Relaxed structures: WNi3

The amount of Pt in WNi3 was varied, by putting it in place of one Ni atom in cells of 32, 16 and 8 atoms. In each cell the atoms and the lattice relaxed.

WNi3 (Pm-3n), relaxed in SG4 (VASP):
{"group": "Pm-3n", "cell": {"a": 4.542}, "sites": [["Ni", "6c", 0, 0.5, 0.25], ["W", "2a", 0, 0, 0]]}

WNi3 (Pm-3n), relaxed in r2SCAN+rVV10 (our DFT code):
{"group": "Pm-3n", "cell": {"a": 4.536}, "sites": [["Ni", "6c", 0, 0.5, 0.25], ["W", "2a", 0, 0, 0]]}

Pt substituting for Ni in WNi3 (Pm-3n), 4.17% Pt, relaxed in r2SCAN (our DFT code):
{"group": "I-4m2", "cell": {"a": 9.132, "c": 9.177}, "sites": [["Ni", "2b", 0, 0, 0.5], ["Ni", "2c", 0, 0.5, 0.25], ["Ni", "2d", 0, 0.5, 0.75], ["Ni", "4e", 0, 0, 0.2578], ["Ni", "4f", 0, 0.5, 0.5003], ["Ni", "16j", 0.1248, 0.2505, 0.6239], ["Ni", "16j", 0.1255, 0.2538, 0.1258], ["Pt", "2a", 0, 0, 0], ["W", "8i", 0, 0.25, 0.375], ["W", "8i", 0, 0.254, 0.8711]]}

Pt substituting for Ni in WNi3 (Pm-3n), 4.17% Pt, relaxed in PBEsol (our DFT code):
{"group": "I-4m2", "cell": {"a": 9.109, "c": 9.154}, "sites": [["Ni", "2b", 0, 0, 0.5], ["Ni", "2c", 0, 0.5, 0.25], ["Ni", "2d", 0, 0.5, 0.75], ["Ni", "4e", 0, 0, 0.2577], ["Ni", "4f", 0, 0.5, 0.5003], ["Ni", "16j", 0.1248, 0.2503, 0.6238], ["Ni", "16j", 0.1255, 0.2534, 0.1257], ["Pt", "2a", 0, 0, 0], ["W", "8i", 0, 0.25, 0.375], ["W", "8i", 0, 0.254, 0.8712]]}

Pt substituting for Ni in WNi3 (Pm-3n), 4.17% Pt, relaxed in SG4 (VASP):
{"group": "I-4m2", "cell": {"a": 9.115, "c": 9.16}, "sites": [["Ni", "2b", 0, 0, 0.5], ["Ni", "2c", 0, 0.5, 0.25], ["Ni", "2d", 0, 0.5, 0.75], ["Ni", "4e", 0, 0, 0.2576], ["Ni", "4f", 0, 0.5, 0.5003], ["Ni", "16j", 0.1249, 0.2502, 0.6238], ["Ni", "16j", 0.1254, 0.2531, 0.1257], ["Pt", "2a", 0, 0, 0], ["W", "8i", 0, 0.2501, 0.375], ["W", "8i", 0, 0.2539, 0.8712]]}

Pt substituting for Ni in WNi3 (Pm-3n), 4.17% Pt, relaxed in r2SCAN+rVV10 (our DFT code):
{"group": "I-4m2", "cell": {"a": 9.105, "c": 9.149}, "sites": [["Ni", "2b", 0, 0, 0.5], ["Ni", "2c", 0, 0.5, 0.25], ["Ni", "2d", 0, 0.5, 0.75], ["Ni", "4e", 0, 0, 0.2579], ["Ni", "4f", 0, 0.5, 0.5003], ["Ni", "16j", 0.1248, 0.2504, 0.6238], ["Ni", "16j", 0.1255, 0.2536, 0.1257], ["Pt", "2a", 0, 0, 0], ["W", "8i", 0, 0.25, 0.375], ["W", "8i", 0, 0.2541, 0.8711]]}

Pt substituting for Ni in WNi3 (Pm-3n), 4.17% Pt, relaxed in HSE06 (our DFT code):
{"group": "I-4m2", "cell": {"a": 9.103, "c": 9.149}, "sites": [["Ni", "2b", 0, 0, 0.5], ["Ni", "2c", 0, 0.5, 0.25], ["Ni", "2d", 0, 0.5, 0.75], ["Ni", "4e", 0, 0, 0.2578], ["Ni", "4f", 0, 0.5, 0.5003], ["Ni", "16j", 0.1248, 0.2507, 0.6241], ["Ni", "16j", 0.1255, 0.2537, 0.1258], ["Pt", "2a", 0, 0, 0], ["W", "8i", 0, 0.2501, 0.3752], ["W", "8i", 0, 0.254, 0.8713]]}

Pt substituting for Ni in WNi3 (Pm-3n), 8.33% Pt, relaxed in r2SCAN (our DFT code):
{"group": "I-42m", "cell": {"a": 6.481, "c": 9.247}, "sites": [["Ni", "2b", 0, 0, 0.5], ["Ni", "4e", 0, 0, 0.2567], ["Ni", "16j", 0.1198, 0.3705, 0.3752], ["Pt", "2a", 0, 0, 0], ["W", "8i", 0.2467, 0.2467, 0.6286]]}

Pt substituting for Ni in WNi3 (Pm-3n), 8.33% Pt, relaxed in PBEsol (our DFT code):
{"group": "I-42m", "cell": {"a": 6.464, "c": 9.223}, "sites": [["Ni", "2b", 0, 0, 0.5], ["Ni", "4e", 0, 0, 0.2567], ["Ni", "16j", 0.1204, 0.3711, 0.3754], ["Pt", "2a", 0, 0, 0], ["W", "8i", 0.2468, 0.2468, 0.6287]]}

Pt substituting for Ni in WNi3 (Pm-3n), 8.33% Pt, relaxed in SG4 (VASP):
{"group": "I-42m", "cell": {"a": 6.468, "c": 9.229}, "sites": [["Ni", "2b", 0, 0, 0.5], ["Ni", "4e", 0, 0, 0.2566], ["Ni", "16j", 0.1208, 0.3715, 0.3755], ["Pt", "2a", 0, 0, 0], ["W", "8i", 0.2468, 0.2468, 0.6286]]}

Pt substituting for Ni in WNi3 (Pm-3n), 8.33% Pt, relaxed in r2SCAN+rVV10 (our DFT code):
{"group": "I-42m", "cell": {"a": 6.462, "c": 9.219}, "sites": [["Ni", "2b", 0, 0, 0.5], ["Ni", "4e", 0, 0, 0.2567], ["Ni", "16j", 0.1201, 0.3708, 0.3754], ["Pt", "2a", 0, 0, 0], ["W", "8i", 0.2466, 0.2466, 0.6288]]}

Pt substituting for Ni in WNi3 (Pm-3n), 8.33% Pt, relaxed in HSE06 (our DFT code):
{"group": "I-42m", "cell": {"a": 6.46, "c": 9.221}, "sites": [["Ni", "2b", 0, 0, 0.5], ["Ni", "4e", 0, 0, 0.2566], ["Ni", "16j", 0.1199, 0.3705, 0.375], ["Pt", "2a", 0, 0, 0], ["W", "8i", 0.2464, 0.2464, 0.6283]]}

Pt substituting for Ni in WNi3 (Pm-3n), 16.7% Pt, relaxed in r2SCAN (our DFT code):
{"group": "P-4m2", "cell": {"a": 4.606, "c": 4.716}, "sites": [["Ni", "1d", 0, 0, 0.5], ["Ni", "4k", 0.2513, 0.5, 0.7476], ["Pt", "1a", 0, 0, 0], ["W", "2g", 0, 0.5, 0.2642]]}

Pt substituting for Ni in WNi3 (Pm-3n), 16.7% Pt, relaxed in PBEsol (our DFT code):
{"group": "P-4m2", "cell": {"a": 4.593, "c": 4.701}, "sites": [["Ni", "1d", 0, 0, 0.5], ["Ni", "4k", 0.2512, 0.5, 0.749], ["Pt", "1a", 0, 0, 0], ["W", "2g", 0, 0.5, 0.2642]]}

Pt substituting for Ni in WNi3 (Pm-3n), 16.7% Pt, relaxed in SG4 (VASP):
{"group": "P-4m2", "cell": {"a": 4.596, "c": 4.702}, "sites": [["Ni", "1d", 0, 0, 0.5], ["Ni", "4k", 0.2512, 0.5, 0.7498], ["Pt", "1a", 0, 0, 0], ["W", "2g", 0, 0.5, 0.2641]]}

Pt substituting for Ni in WNi3 (Pm-3n), 16.7% Pt, relaxed in r2SCAN+rVV10 (our DFT code):
{"group": "P-4m2", "cell": {"a": 4.592, "c": 4.701}, "sites": [["Ni", "1d", 0, 0, 0.5], ["Ni", "4k", 0.2513, 0.5, 0.7488], ["Pt", "1a", 0, 0, 0], ["W", "2g", 0, 0.5, 0.2648]]}

Pt substituting for Ni in WNi3 (Pm-3n), 16.7% Pt, relaxed in HSE06 (our DFT code):
{"group": "P-4m2", "cell": {"a": 4.592, "c": 4.7}, "sites": [["Ni", "1d", 0, 0, 0.5], ["Ni", "4k", 0.2512, 0.5, 0.7475], ["Pt", "1a", 0, 0, 0], ["W", "2g", 0, 0.5, 0.2636]]}
